Monoclinic Ge4N4SO from first principles

Ge4N4SO was built from Ti2N2O (Cmc21; itself made from Si2N2O by substitution) by replacing 50% of the O by S in an ordered pattern, then replacing Ti by Ge.

PBE: plane-wave DFT (VASP), gave the structure
HSE06: hybrid DFT (VASP), at the PBE geometry
SevenNet-0+D3(BJ): machine-learned potential, relaxed for itself

Computing times, on virtual CPUs of a shared server
Method | k-points | One run
PBE (VASP) | 5×5×5 | 4.6 min on 1 CPU
SCAN (VASP) | 5×5×5 | 6.8 min on 1 CPU
HSE06 (VASP) | 3×3×3 | 6.8 min on 2 CPUs
SevenNet-0+D3(BJ) | n/a | under 1 s on 1 CPU
One run is the wall time to compute the 10-atom cell from scratch, at fixed geometry with those k-points, plus any analysis of its bands, orbitals and charges, which differs between methods.

The formation energy's elemental references include the S8 molecule. In PBE, the valence edge lies off the points of symmetry and was only roughly located, which at times puts the hole mass 10% or more off.

The crystal is monoclinic (Cm). Its primitive cell in POSCAR format:
Ge4N4SO
1.0
5.0075 -2.9084 0.0183
5.0075 2.9084 -0.0183
0 -0.0337 5.1634
N S O Ge
4 1 1 4
Direct
0.3333 0.1216 0.3743
0.6583 0.9522 0.8688
0.0478 0.3417 0.8688
0.8784 0.6667 0.3743
0.3278 0.6722 0.8269
0.7943 0.2057 0.3198
0.3295 0.041 0.7187
0.6663 0.9947 0.2222
0.0053 0.3337 0.2222
0.959 0.6705 0.7187

Property | Method and value
Band gap (eV) | PBE gives 2.25, HSE06 gives 3.73
Formation energy (eV/atom) | PBE gives −0.304, SevenNet-0+D3(BJ) gives −0.437
Volume per atom (Å³) | PBE gives 15.04, SevenNet-0+D3(BJ) gives 14.46
Bulk modulus (GPa) | SevenNet-0+D3(BJ) gives 64
Harmonic-mean electron mass (m_e) | PBE gives 0.278
Harmonic-mean hole mass (m_e) | PBE gives 2.12

In PBE the gap is indirect; the valence edge is mainly N p; the conduction edge is mainly Ge s and N s.

At 0 K, SevenNet-0+D3(BJ) finds no imaginary vibration in a supercell of 80 atoms.